Relaxed structures: NiPt

Films of NiPt with (10-10) faces were cut to different thicknesses. Each has the bulk's composition, and bare surfaces. Indices refer to the conventional cell of the ordered crystal (R-3m). On the cubic axes of the simpler crystal in which Ni and Pt aren't told apart, (10-10) is of the type {211}. The in-plane lattice was held at the bulk's, and all atoms relaxed.

The (10-10) surface of NiPt (R-3m), 3.9 Å film, spin-polarized, relaxed in PBE (VASP):
10
Lattice="2.7149 0 0 0 12.7506 0 0 0 16.1349" pbc="T T F"
Pt 0 8.155 6.801
Ni 0 1.853 6.979
Pt 1.357 4.022 6.997
Ni 1.357 10.329 7.208
Pt 1.357 0 8.067
Ni 1.357 6.375 8.067
Ni 1.357 2.421 8.927
Pt 1.357 8.728 9.137
Ni 0 10.897 9.156
Pt 0 4.596 9.334

The (10-10) surface of NiPt (R-3m), 4.7 Å film, spin-polarized, relaxed in PBE (VASP):
12
Lattice="2.7149 0 0 0 12.7506 0 0 0 16.9186" pbc="T T F"
Ni 1.357 10.111 6.33
Pt 1.357 12.44 7.082
Pt 0 8.227 7.285
Ni 0 1.853 7.374
Pt 1.357 3.983 7.51
Ni 0 10.621 8.42
Ni 1.357 6.38 8.499
Pt 0 0.267 9.409
Ni 1.357 2.397 9.544
Pt 1.357 8.774 9.634
Pt 0 4.56 9.837
Ni 0 6.89 10.588

The (10-10) surface of NiPt (R-3m), 5.5 Å film, spin-polarized, relaxed in PBE (VASP):
14
Lattice="2.7149 0 0 0 12.7506 0 0 0 17.7023" pbc="T T F"
Pt 1.357 4.175 6.532
Ni 1.357 10.547 6.8
Ni 0 2.127 7.35
Pt 0 8.48 7.402
Pt 1.357 0.055 7.874
Ni 1.357 6.381 8.067
Pt 0 4.25 8.851
Ni 0 10.625 8.851
Ni 1.357 2.119 9.635
Pt 1.357 8.445 9.829
Pt 0 0.02 10.3
Ni 0 6.373 10.352
Ni 1.357 10.704 10.903
Pt 1.357 4.326 11.17

The (10-10) surface of NiPt (R-3m), 6.3 Å film, spin-polarized, relaxed in PBE (VASP):
16
Lattice="2.7149 0 0 0 12.7506 0 0 0 18.486" pbc="T T F"
Pt 0 7.995 6.809
Pt 1.357 3.726 7.014
Ni 0 1.597 7.125
Ni 1.357 10.114 7.258
Ni 1.357 6.114 7.927
Pt 1.357 12.427 8.028
Ni 1.357 2.126 9.138
Pt 1.357 8.343 9.189
Pt 0 4.408 9.297
Ni 0 10.624 9.348
Pt 0 0.324 10.458
Ni 0 6.637 10.559
Ni 0 2.636 11.229
Ni 1.357 11.154 11.361
Pt 0 9.025 11.472
Pt 1.357 4.756 11.677
